Computed properties of Sc2As2STe5 (R3m)

This crystal was derived from Bi2Sb2STe5 (R3m; itself made from Bi2Te3 by substitution) by replacing Sb by As, then replacing Bi by Sc.

The DFT code relaxed the cell in r2SCAN+rVV10, with the DFT code's soft PAW datasets, plane waves to 500 eV, Gaussian smearing of 0.1 eV. That geometry also served for the hybrid HSE06. A copy was also relaxed with rVV10.

Computing times, on virtual CPUs of a shared AMD EPYC server
Method | k-points | One run
r2SCAN+rVV10 | 8×8×8 | 3 min on 2 CPUs
rVV10 | 8×8×8 | 2.6 min on 1 CPU
r2SCAN | 8×8×8 | 2.1 min on 1 CPU
HSE06 | 5×5×5 | 60 s on 6 CPUs
One run is the wall time to compute the 10-atom cell from scratch, at fixed geometry with those k-points, plus any analysis of its bands, orbitals and charges, which differs between methods.

Spin-orbit coupling is left out of the properties listed below, though the crystal holds Te. The formation energy's elemental references include the S8 molecule.

The crystal is trigonal (R3m). Its primitive cell in POSCAR format:
Sc2As2STe5
1.0
-4.0163 0 0
2.0082 -3.4782 0
2.0082 1.1594 19.5564
S As Te Sc
1 2 5 2
Direct
0.2237 0.1118 0.3355
0.4037 0.7019 0.1056
0.3932 0.1966 0.5898
0.2169 0.6084 0.8253
0.0025 0.0012 0.0037
0.7789 0.8895 0.6684
0.9927 0.4964 0.4891
0.7891 0.3946 0.1837
0.5938 0.7969 0.3906
0.6055 0.3027 0.9082

Property | r2SCAN+rVV10 | HSE06 | rVV10
Band gap (eV) | 0.98 | 1.22 | 0.69
Formation energy (eV/atom) | −0.821 | n/a | −0.708
Volume per atom (Å³) | 27.32 | n/a | 28.32
Harmonic-mean hole mass (m_e) | 0.34 | n/a | n/a
Highest TO phonon at Γ (cm⁻¹) | 290 | n/a | 265

In r2SCAN+rVV10 the valence edge is mainly Te p.

At 0 K, r2SCAN+rVV10 finds no imaginary vibration at the zone centre.